Relaxed structures: NbW3S3Se5

One point defect at a time was put into NbW3S3Se5: Se vacancy (site 1 of 5); Se vacancy (site 4 of 5). The perfect cell has 24 atoms. Its lattice was held, and the atoms relaxed.

A neutral Se vacancy (site 1 of 5) in NbW3S3Se5 (Pm), 24-atom cell, relaxed in r2SCAN+rVV10:
23
Lattice="5.7034 -3.2933 -0.0229 -5.7034 -3.2933 0.0229 0.0547 -3.2933 -12.8146" pbc="T T T"
Se 1.007 -6.583 -11.258
Se -4.696 -6.591 -11.235
S -1.837 -8.233 -11.124
S -1.837 -4.94 -11.126
W -0.923 -6.586 -9.596
W -3.697 -4.94 -9.587
W 2.009 -4.94 -9.606
W -0.923 -3.294 -9.596
S -1.828 -4.94 -8.063
S 3.879 -4.94 -8.084
Se 1.022 -6.586 -7.948
Se 1.022 -3.294 -7.948
Se -0.971 -6.556 -4.876
S -3.797 -4.94 -4.905
Se -0.971 -3.324 -4.876
S 1.879 -4.94 -4.74
W 3.774 -4.94 -3.258
Nb 1.053 -6.713 -3.226
W -2.08 -4.94 -3.243
Nb 1.053 -3.167 -3.226
Se -1.011 -3.324 -1.594
Se 4.692 -3.263 -1.617
Se 1.919 -4.94 -1.543

A neutral Se vacancy (site 1 of 5) in NbW3S3Se5 (Pm), 24-atom cell, relaxed in rVV10:
23
Lattice="5.7826 -3.3403 -0.0314 -5.7826 -3.3403 0.0314 0.0743 -3.3403 -12.8594" pbc="T T T"
Se -4.737 -6.685 -11.294
Se 1.046 -6.676 -11.326
S -1.837 -8.351 -11.178
S -1.837 -5.01 -11.179
W -0.91 -6.68 -9.628
W -3.72 -5.01 -9.615
W 2.066 -5.01 -9.642
W -0.91 -3.341 -9.628
S -1.824 -5.01 -8.073
S 3.963 -5.01 -8.102
Se 1.065 -6.68 -7.952
Se 1.065 -3.341 -7.952
Se -0.995 -6.651 -4.916
S -3.862 -5.01 -4.933
Se -0.995 -3.37 -4.916
S 1.89 -5.01 -4.77
W 3.814 -5.01 -3.277
Nb 1.059 -6.809 -3.24
W -2.119 -5.01 -3.249
Nb 1.059 -3.212 -3.24
Se -1.027 -3.369 -1.572
Se 4.755 -3.311 -1.604
Se 1.935 -5.01 -1.526

A neutral Se vacancy (site 4 of 5) in NbW3S3Se5 (Pm), 24-atom cell, relaxed in r2SCAN+rVV10:
23
Lattice="5.7034 -3.2933 -0.0229 -5.7034 -3.2933 0.0229 0.0547 -3.2933 -12.8146" pbc="T T T"
Se 0.987 -6.587 -11.256
Se -4.721 -6.587 -11.235
S -1.853 -8.233 -11.12
S -1.853 -4.94 -11.12
W -0.94 -6.587 -9.59
W -3.714 -4.941 -9.585
W 1.989 -4.939 -9.608
W -0.941 -3.293 -9.589
S -1.847 -4.939 -8.06
S 3.856 -4.941 -8.082
Se 1.01 -6.587 -7.947
Se 1.006 -3.293 -7.942
Se -0.965 -6.587 -5.059
Se -1.034 -3.293 -4.869
S 1.948 -4.978 -4.74
S -3.755 -4.902 -4.717
W 3.852 -4.778 -3.255
Nb 0.972 -3.293 -3.255
Nb 0.808 -6.587 -3.214
W -1.851 -5.102 -3.232
Se -0.98 -3.293 -1.604
Se 1.973 -4.918 -1.546
Se 1.973 -1.669 -1.546

A neutral Se vacancy (site 4 of 5) in NbW3S3Se5 (Pm), 24-atom cell, relaxed in rVV10:
23
Lattice="5.7826 -3.3403 -0.0314 -5.7826 -3.3403 0.0314 0.0743 -3.3403 -12.8594" pbc="T T T"
Se -4.774 -6.681 -11.293
Se 1.014 -6.681 -11.321
S -1.863 -8.351 -11.173
S -1.863 -5.01 -11.173
W -0.939 -6.681 -9.621
W -3.748 -5.013 -9.612
W 2.035 -5.008 -9.643
W -0.94 -3.34 -9.62
S -1.853 -5.01 -8.069
S 3.929 -5.011 -8.1
Se 1.044 -6.681 -7.951
Se 1.038 -3.34 -7.944
Se -0.977 -6.681 -5.106
Se -1.042 -3.34 -4.907
S 1.972 -5.048 -4.771
S -3.811 -4.973 -4.739
W 3.906 -4.844 -3.272
Nb 0.99 -3.34 -3.27
Nb 0.832 -6.681 -3.231
W -1.877 -5.177 -3.241
Se -0.988 -3.34 -1.584
Se 2.001 -4.991 -1.526
Se 2.001 -1.69 -1.526
